Computed properties of SnSi6C7 (Imm2)

The starting structure is that of SiC (F-43m), with 1/7 of the Si replaced by Sn in one ordered arrangement.

We optimised the atoms and lattice with plane-wave HSE06 in VASP, keeping the symmetry. We then ran G0W0@PBEsol (VASP) on the result. For comparison we relaxed it with r2SCAN (VASP).

Computing times, on virtual CPUs of a shared Intel Xeon server
Method | k-points | One run
HSE06 (VASP) | 4×4×4 | 8.5 min on 16 CPUs
r2SCAN (VASP) | 8×8×8 | 4.2 min on 2 CPUs
mBJ (VASP) | 8×8×8 | 5.5 min on 2 CPUs
TASK (VASP) | 8×8×8 | 3.6 min on 2 CPUs
G0W0@PBEsol (VASP) | 4×4×4 | 55 min on 16 CPUs
evGW0@r2SCAN (VASP) | 4×4×4 | 63 min on 16 CPUs
One run is the wall time to compute the 14-atom cell from scratch, at fixed geometry with those k-points, plus any analysis of its bands, orbitals and charges, which differs between methods. Semilocal runs correct the energies, forces and stresses of HSE06 (VASP) for a coarse k-mesh, and a single run's time leaves them out.

The G0W0@PBEsol gap is rough, as its basis and k-mesh aren't fully converged. The formation energy's elemental references include diamond-cubic C. The HSE06 k-mesh is coarse, which can put its gap about 0.1 eV off.

Orthorhombic, Imm2 (No. 44), with a = 3.134 Å, b = 22.031 Å, c = 4.437 Å
C 4d (0, 0.3553, 0.008), 4d (0, 0.0808, 0.014), 2b (1/2, 0, 0.436), 4d (0, 0.2161, 0.006)
Si 4d (0, 0.1470, 0.753), 4d (0, 0.4240, 0.748), 4d (0, 0.2853, 0.754)
Sn 2a (0, 0, 0.748)

At 0 K, the machine-learned potential PET-OMat-S finds no imaginary vibration in a supercell of 56 atoms.

Band gap (eV): HSE06 gives 1.67, G0W0@PBEsol gives 1.52, r2SCAN gives 1.17
Formation energy (eV/atom): HSE06 gives −0.106, r2SCAN gives −0.158
Volume per atom (Å³): HSE06 gives 10.94, r2SCAN gives 11.02
Harmonic-mean electron mass (m_e): r2SCAN gives 0.294
Harmonic-mean hole mass (m_e): r2SCAN gives 0.62

In HSE06 the gap is indirect; the valence edge is mainly C p; the conduction edge is mainly C s and Si p. The self-consistent evGW0@r2SCAN in the program VASP gives a band gap of 1.59 eV. Local-orbital AM05 in the program SIESTA disagrees on the band gap, giving 0.70 eV. PBEsol in the program VASP disagrees on the band gap, giving 0.75 eV.